Relaxed structures: ScAl3N4

Biaxial strain was applied to ScAl3N4 in the (0001) plane. Positive strain is tensile. Indices refer to the conventional cell of the ordered crystal (R3m). The atoms and the rest of the lattice relaxed, so that the only stress is the imposed one.

ScAl3N4 (R3m), relaxed in r2SCAN+D3(BJ)-ATM (our DFT code):
{"group": "R3m", "cell": {"a": 3.158, "c": 31.414}, "sites": [["Al", "3a", 0, 0, 0.2459], ["Al", "3a", 0, 0, 0.4997], ["Al", "3a", 0, 0, 0.7536], ["N", "3a", 0, 0, 0.1856], ["N", "3a", 0, 0, 0.4395], ["N", "3a", 0, 0, 0.6936], ["N", "3a", 0, 0, 0.932], ["Sc", "3a", 0, 0, 0]]}

ScAl3N4 (R3m), -0.75% biaxial strain in the (0001) plane, relaxed in r2SCAN (our DFT code):
{"group": "R3m", "cell": {"a": 3.142, "c": 31.58}, "sites": [["Al", "3a", 0, 0, 0.2465], ["Al", "3a", 0, 0, 0.5003], ["Al", "3a", 0, 0, 0.7542], ["N", "3a", 0, 0, 0.0679], ["N", "3a", 0, 0, 0.3062], ["N", "3a", 0, 0, 0.5604], ["N", "3a", 0, 0, 0.8143], ["Sc", "3a", 0, 0, 0.0002]]}

ScAl3N4 (R3m), -0.75% biaxial strain in the (0001) plane, relaxed in PBEsol (our DFT code):
{"group": "R3m", "cell": {"a": 3.142, "c": 31.563}, "sites": [["Al", "3a", 0, 0, 0.2466], ["Al", "3a", 0, 0, 0.5003], ["Al", "3a", 0, 0, 0.754], ["N", "3a", 0, 0, 0.0676], ["N", "3a", 0, 0, 0.3065], ["N", "3a", 0, 0, 0.5605], ["N", "3a", 0, 0, 0.8142], ["Sc", "3a", 0, 0, 0.0002]]}

ScAl3N4 (R3m), -0.75% biaxial strain in the (0001) plane, relaxed in vdW-DF (SIESTA):
{"group": "R3m", "cell": {"a": 3.186, "c": 31.975}, "sites": [["Al", "3a", 0, 0, 0.2466], ["Al", "3a", 0, 0, 0.5003], ["Al", "3a", 0, 0, 0.7541], ["N", "3a", 0, 0, 0.0677], ["N", "3a", 0, 0, 0.3064], ["N", "3a", 0, 0, 0.5605], ["N", "3a", 0, 0, 0.8143], ["Sc", "3a", 0, 0, 0.0002]]}

ScAl3N4 (R3m), +0.75% biaxial strain in the (0001) plane, relaxed in r2SCAN (our DFT code):
{"group": "R3m", "cell": {"a": 3.19, "c": 31.381}, "sites": [["Al", "3a", 0, 0, 0.246], ["Al", "3a", 0, 0, 0.4998], ["Al", "3a", 0, 0, 0.7536], ["N", "3a", 0, 0, 0.1855], ["N", "3a", 0, 0, 0.4394], ["N", "3a", 0, 0, 0.6934], ["N", "3a", 0, 0, 0.932], ["Sc", "3a", 0, 0, 0.0002]]}

ScAl3N4 (R3m), +0.75% biaxial strain in the (0001) plane, relaxed in PBEsol (our DFT code):
{"group": "R3m", "cell": {"a": 3.19, "c": 31.348}, "sites": [["Al", "3a", 0, 0, 0.2466], ["Al", "3a", 0, 0, 0.5001], ["Al", "3a", 0, 0, 0.7537], ["N", "3a", 0, 0, 0.0677], ["N", "3a", 0, 0, 0.307], ["N", "3a", 0, 0, 0.5607], ["N", "3a", 0, 0, 0.8144], ["Sc", "3a", 0, 0, 0.9998]]}

ScAl3N4 (R3m), +0.75% biaxial strain in the (0001) plane, relaxed in vdW-DF (SIESTA):
{"group": "R3m", "cell": {"a": 3.234, "c": 31.784}, "sites": [["Al", "3a", 0, 0, 0.2466], ["Al", "3a", 0, 0, 0.5001], ["Al", "3a", 0, 0, 0.7538], ["N", "3a", 0, 0, 0.0677], ["N", "3a", 0, 0, 0.3069], ["N", "3a", 0, 0, 0.5607], ["N", "3a", 0, 0, 0.8144], ["Sc", "3a", 0, 0, 0.9998]]}

ScAl3N4 (R3m), +1.5% biaxial strain in the (0001) plane, relaxed in r2SCAN (our DFT code):
{"group": "R3m", "cell": {"a": 3.214, "c": 31.281}, "sites": [["Al", "3a", 0, 0, 0.2464], ["Al", "3a", 0, 0, 0.5001], ["Al", "3a", 0, 0, 0.7538], ["N", "3a", 0, 0, 0.068], ["N", "3a", 0, 0, 0.3068], ["N", "3a", 0, 0, 0.5607], ["N", "3a", 0, 0, 0.8145], ["Sc", "3a", 0, 0, 0.9996]]}

ScAl3N4 (R3m), +1.5% biaxial strain in the (0001) plane, relaxed in PBEsol (our DFT code):
{"group": "R3m", "cell": {"a": 3.213, "c": 31.24}, "sites": [["Al", "3a", 0, 0, 0.2466], ["Al", "3a", 0, 0, 0.5], ["Al", "3a", 0, 0, 0.7536], ["N", "3a", 0, 0, 0.0677], ["N", "3a", 0, 0, 0.3072], ["N", "3a", 0, 0, 0.5609], ["N", "3a", 0, 0, 0.8145], ["Sc", "3a", 0, 0, 0.9996]]}

ScAl3N4 (R3m), +1.5% biaxial strain in the (0001) plane, relaxed in r2SCAN+D3(BJ)-ATM (our DFT code):
{"group": "R3m", "cell": {"a": 3.206, "c": 31.213}, "sites": [["Al", "3a", 0, 0, 0.2464], ["Al", "3a", 0, 0, 0.5001], ["Al", "3a", 0, 0, 0.7538], ["N", "3a", 0, 0, 0.068], ["N", "3a", 0, 0, 0.3068], ["N", "3a", 0, 0, 0.5607], ["N", "3a", 0, 0, 0.8145], ["Sc", "3a", 0, 0, 0.9996]]}

ScAl3N4 (R3m), +1.5% biaxial strain in the (0001) plane, relaxed in vdW-DF (SIESTA):
{"group": "R3m", "cell": {"a": 3.258, "c": 31.689}, "sites": [["Al", "3a", 0, 0, 0.2466], ["Al", "3a", 0, 0, 0.5001], ["Al", "3a", 0, 0, 0.7537], ["N", "3a", 0, 0, 0.0677], ["N", "3a", 0, 0, 0.3071], ["N", "3a", 0, 0, 0.5608], ["N", "3a", 0, 0, 0.8144], ["Sc", "3a", 0, 0, 0.9996]]}

ScAl3N4 (R3m), +1.5% biaxial strain in the (0001) plane, other dimensions held, relaxed in r2SCAN (our DFT code):
{"group": "R3m", "cell": {"a": 3.214, "c": 31.481}, "sites": [["Al", "3a", 0, 0, 0.2465], ["Al", "3a", 0, 0, 0.5002], ["Al", "3a", 0, 0, 0.7539], ["N", "3a", 0, 0, 0.0679], ["N", "3a", 0, 0, 0.3067], ["N", "3a", 0, 0, 0.5607], ["N", "3a", 0, 0, 0.8145], ["Sc", "3a", 0, 0, 0.9996]]}

ScAl3N4 (R3m), +1.5% biaxial strain in the (0001) plane, other dimensions held, relaxed in PBEsol (our DFT code):
{"group": "R3m", "cell": {"a": 3.213, "c": 31.455}, "sites": [["Al", "3a", 0, 0, 0.2466], ["Al", "3a", 0, 0, 0.5001], ["Al", "3a", 0, 0, 0.7537], ["N", "3a", 0, 0, 0.0676], ["N", "3a", 0, 0, 0.3071], ["N", "3a", 0, 0, 0.5608], ["N", "3a", 0, 0, 0.8144], ["Sc", "3a", 0, 0, 0.9997]]}

ScAl3N4 (R3m), +1.5% biaxial strain in the (0001) plane, other dimensions held, relaxed in vdW-DF (SIESTA):
{"group": "R3m", "cell": {"a": 3.258, "c": 31.88}, "sites": [["Al", "3a", 0, 0, 0.2466], ["Al", "3a", 0, 0, 0.5001], ["Al", "3a", 0, 0, 0.7538], ["N", "3a", 0, 0, 0.0677], ["N", "3a", 0, 0, 0.307], ["N", "3a", 0, 0, 0.5608], ["N", "3a", 0, 0, 0.8144], ["Sc", "3a", 0, 0, 0.9997]]}
